Relaxed structures: PtSSe

The S and Se atoms of PtSSe were arranged in different patterns on the sites that they share. All patterns used one cell of 15 atoms with 10 of these sites, and the atoms and the lattice relaxed.

PtSSe (P3m1), P3m1 order with 60% unlike pairs, relaxed in PBE+D3(BJ) (VASP):
{"group": "P3m1", "cell": {"a": 3.675, "c": 23.625}, "sites": [["Pt", "1c", "2/3", "1/3", 0.1987], ["Pt", "1c", "2/3", "1/3", 0.3983], ["Pt", "1c", "2/3", "1/3", 0.61], ["Pt", "1c", "2/3", "1/3", 0.7996], ["Pt", "1c", "2/3", "1/3", 0.9991], ["S", "1a", 0, 0, 0.049], ["S", "1a", 0, 0, 0.2486], ["S", "1a", 0, 0, 0.6599], ["S", "1a", 0, 0, 0.8485], ["S", "1b", "1/3", "2/3", 0.7504], ["Se", "1a", 0, 0, 0.4547], ["Se", "1b", "1/3", "2/3", 0.1431], ["Se", "1b", "1/3", "2/3", 0.342], ["Se", "1b", "1/3", "2/3", 0.5545], ["Se", "1b", "1/3", "2/3", 0.9436]]}

PtSSe (P3m1), P3m1 order with 60% unlike pairs, relaxed in rev-vdW-DF2 (CP2K) (doubtful: it relaxed to a cell whose proportions differ from the given one's by over 8%):
{"group": "P3m1", "cell": {"a": 3.682, "c": 25.58}, "sites": [["Pt", "1c", "2/3", "1/3", 0.1982], ["Pt", "1c", "2/3", "1/3", 0.3966], ["Pt", "1c", "2/3", "1/3", 0.6126], ["Pt", "1c", "2/3", "1/3", 0.7991], ["Pt", "1c", "2/3", "1/3", 0.9991], ["S", "1a", 0, 0, 0.0463], ["S", "1a", 0, 0, 0.2454], ["S", "1a", 0, 0, 0.6597], ["S", "1a", 0, 0, 0.8456], ["S", "1b", "1/3", "2/3", 0.7525], ["Se", "1a", 0, 0, 0.4502], ["Se", "1b", "1/3", "2/3", 0.1455], ["Se", "1b", "1/3", "2/3", 0.3433], ["Se", "1b", "1/3", "2/3", 0.5597], ["Se", "1b", "1/3", "2/3", 0.9463]]}

PtSSe (P3m1), P3m1 order with 100% unlike pairs, relaxed in PBE+D3(BJ) (VASP):
{"group": "P3m1", "cell": {"a": 3.678, "c": 4.705}, "sites": [["Pt", "1c", "2/3", "1/3", 0.0003], ["S", "1b", "1/3", "2/3", 0.7501], ["Se", "1a", 0, 0, 0.2789]]}

PtSSe (P3m1), P3m1 order with 100% unlike pairs, relaxed in rev-vdW-DF2 (CP2K):
{"group": "P3m1", "cell": {"a": 3.687, "c": 5.073}, "sites": [["Pt", "1b", "1/3", "2/3", 0.9995], ["S", "1c", "2/3", "1/3", 0.2372], ["Se", "1a", 0, 0, 0.734]]}

PtSSe (P3m1), P3m1 order with 40% unlike pairs, relaxed in PBE+D3(BJ) (VASP):
{"group": "P3m1", "cell": {"a": 3.673, "c": 23.72}, "sites": [["Pt", "1c", "2/3", "1/3", 0.0086], ["Pt", "1c", "2/3", "1/3", 0.1978], ["Pt", "1c", "2/3", "1/3", 0.3869], ["Pt", "1c", "2/3", "1/3", 0.5979], ["Pt", "1c", "2/3", "1/3", 0.7972], ["S", "1a", 0, 0, 0.0584], ["S", "1a", 0, 0, 0.2465], ["S", "1b", "1/3", "2/3", 0.149], ["S", "1b", "1/3", "2/3", 0.3371], ["S", "1b", "1/3", "2/3", 0.7473], ["Se", "1a", 0, 0, 0.4421], ["Se", "1a", 0, 0, 0.6541], ["Se", "1a", 0, 0, 0.8527], ["Se", "1b", "1/3", "2/3", 0.5417], ["Se", "1b", "1/3", "2/3", 0.9533]]}

PtSSe (P3m1), P3m1 order with 40% unlike pairs, relaxed in rev-vdW-DF2 (CP2K) (doubtful: it relaxed to a cell whose proportions differ from the given one's by over 8%):
{"group": "P3m1", "cell": {"a": 3.678, "c": 25.798}, "sites": [["Pt", "1c", "2/3", "1/3", 0.0126], ["Pt", "1c", "2/3", "1/3", 0.198], ["Pt", "1c", "2/3", "1/3", 0.383], ["Pt", "1c", "2/3", "1/3", 0.5982], ["Pt", "1c", "2/3", "1/3", 0.7966], ["S", "1a", 0, 0, 0.0594], ["S", "1a", 0, 0, 0.2441], ["S", "1b", "1/3", "2/3", 0.1518], ["S", "1b", "1/3", "2/3", 0.3363], ["S", "1b", "1/3", "2/3", 0.7497], ["Se", "1a", 0, 0, 0.4356], ["Se", "1a", 0, 0, 0.6512], ["Se", "1a", 0, 0, 0.8491], ["Se", "1b", "1/3", "2/3", 0.5451], ["Se", "1b", "1/3", "2/3", 0.9601]]}

PtSSe (P3m1), P3m1 order with 20% unlike pairs, relaxed in PBE+D3(BJ) (VASP):
{"group": "P3m1", "cell": {"a": 3.672, "c": 23.721}, "sites": [["Pt", "1c", "2/3", "1/3", 0.0009], ["Pt", "1c", "2/3", "1/3", 0.1898], ["Pt", "1c", "2/3", "1/3", 0.3893], ["Pt", "1c", "2/3", "1/3", 0.6004], ["Pt", "1c", "2/3", "1/3", 0.8117], ["S", "1a", 0, 0, 0.0496], ["S", "1a", 0, 0, 0.2387], ["S", "1a", 0, 0, 0.8615], ["S", "1b", "1/3", "2/3", 0.1408], ["S", "1b", "1/3", "2/3", 0.952], ["Se", "1a", 0, 0, 0.4455], ["Se", "1a", 0, 0, 0.6567], ["Se", "1b", "1/3", "2/3", 0.3332], ["Se", "1b", "1/3", "2/3", 0.5441], ["Se", "1b", "1/3", "2/3", 0.7564]]}

PtSSe (P3m1), P3m1 order with 20% unlike pairs, relaxed in rev-vdW-DF2 (CP2K) (doubtful: it relaxed to a cell whose proportions differ from the given one's by over 8%):
{"group": "P3m1", "cell": {"a": 3.677, "c": 25.832}, "sites": [["Pt", "1c", "2/3", "1/3", 0.0018], ["Pt", "1c", "2/3", "1/3", 0.1871], ["Pt", "1c", "2/3", "1/3", 0.3857], ["Pt", "1c", "2/3", "1/3", 0.6008], ["Pt", "1c", "2/3", "1/3", 0.8166], ["S", "1a", 0, 0, 0.0479], ["S", "1a", 0, 0, 0.2333], ["S", "1a", 0, 0, 0.8633], ["S", "1b", "1/3", "2/3", 0.1409], ["S", "1b", "1/3", "2/3", 0.9557], ["Se", "1a", 0, 0, 0.4388], ["Se", "1a", 0, 0, 0.6539], ["Se", "1b", "1/3", "2/3", 0.3328], ["Se", "1b", "1/3", "2/3", 0.5478], ["Se", "1b", "1/3", "2/3", 0.7641]]}
